Computed properties of NbPd2Al3 (P4/mmm)

The starting structure is a calculated one from the Alexandria database (agm005789444).

Method
We optimised the atoms and lattice with plane-wave r2SCAN in our DFT code, keeping the symmetry. For comparison we relaxed it with PBEsol (our DFT code) and the machine-learned potential PET-OMat-S.

Computing times, on virtual CPUs of a shared AMD EPYC server
Method | k-points | One run
r2SCAN (our DFT code) | 13×13×4 | 42 s on 1 CPU
r2SCAN (VASP) | 13×13×4 | not given
PBEsol (our DFT code) | 13×13×4 | 25 s on 1 CPU
MS-PBEl (VASP) | 13×13×4 | not given
r2SCAN+SOC (our DFT code) | 13×13×4 | 2.2 min on 2 CPUs
HSE06 (our DFT code) | 12×12×4 | 42 s on 6 CPUs
PET-OMat-S | n/a | under 1 s on 1 CPU
One run is the wall time to compute the 6-atom cell from scratch, at fixed geometry with those k-points, plus any analysis of its bands, orbitals and charges, which differs between methods.

The density of states is a broadened average over interpolated bands, and can be 20% or more from the value at the Fermi level itself.

Structure
The crystal is tetragonal (P4/mmm). Its primitive cell in JSON:
{"lattice_angstrom": [[2.9612, 0.0, 0.0], [0.0, 2.9612, 0.0], [0.0, 0.0, 10.2723]], "species": ["Al", "Al", "Al", "Nb", "Pd", "Pd"], "fractional": [[0.5, 0.5, 0.5], [0.5, 0.5, 0.191], [0.5, 0.5, 0.809], [0.0, 0.0, 0.0], [0.0, 0.0, 0.3432], [0.0, 0.0, 0.6568]]}

Properties
Property | Method and value
Formation energy (eV/atom) | r2SCAN gives −0.727, PBEsol gives −0.701, PET-OMat-S gives −0.684
Volume per atom (Å³) | r2SCAN gives 15.01, PBEsol gives 14.84, PET-OMat-S gives 15.31
Bulk modulus (GPa) | PBEsol gives 165, PET-OMat-S gives 146
Density of states at E_F (states/eV per atom) | r2SCAN gives 0.30, PBEsol gives 0.33
Shear modulus (GPa) | PBEsol gives 60, PET-OMat-S gives 59
Debye temperature from elasticity (K) | PBEsol gives 391, PET-OMat-S gives 390
Highest phonon at Γ (cm⁻¹) | PBEsol gives 335, PET-OMat-S gives 310

It has no band gap in r2SCAN. It has none in HSE06 either.

Stability
At 0 K, PBEsol finds no imaginary vibration at the zone centre.